Relaxed structures: BeTe

Hydrostatic pressure was applied to BeTe. The atoms and the lattice relaxed at each pressure.

BeTe (F-43m), at 4 GPa, relaxed in PBEsol (VASP):
{"group": "F-43m", "cell": {"a": 5.503}, "sites": [["Be", "4a", 0, 0, 0], ["Te", "4d", 0.25, 0.25, 0.75]]}

BeTe (F-43m), at 4 GPa, relaxed in LDA (Quantum ESPRESSO):
{"group": "F-43m", "cell": {"a": 5.456}, "sites": [["Be", "4a", 0, 0, 0], ["Te", "4d", 0.25, 0.25, 0.75]]}

BeTe (F-43m), at 6 GPa, relaxed in PBEsol (VASP):
{"group": "F-43m", "cell": {"a": 5.457}, "sites": [["Be", "4a", 0, 0, 0], ["Te", "4d", 0.25, 0.25, 0.75]]}

BeTe (F-43m), at 6 GPa, relaxed in LDA (Quantum ESPRESSO):
{"group": "F-43m", "cell": {"a": 5.413}, "sites": [["Be", "4a", 0, 0, 0], ["Te", "4d", 0.25, 0.25, 0.75]]}
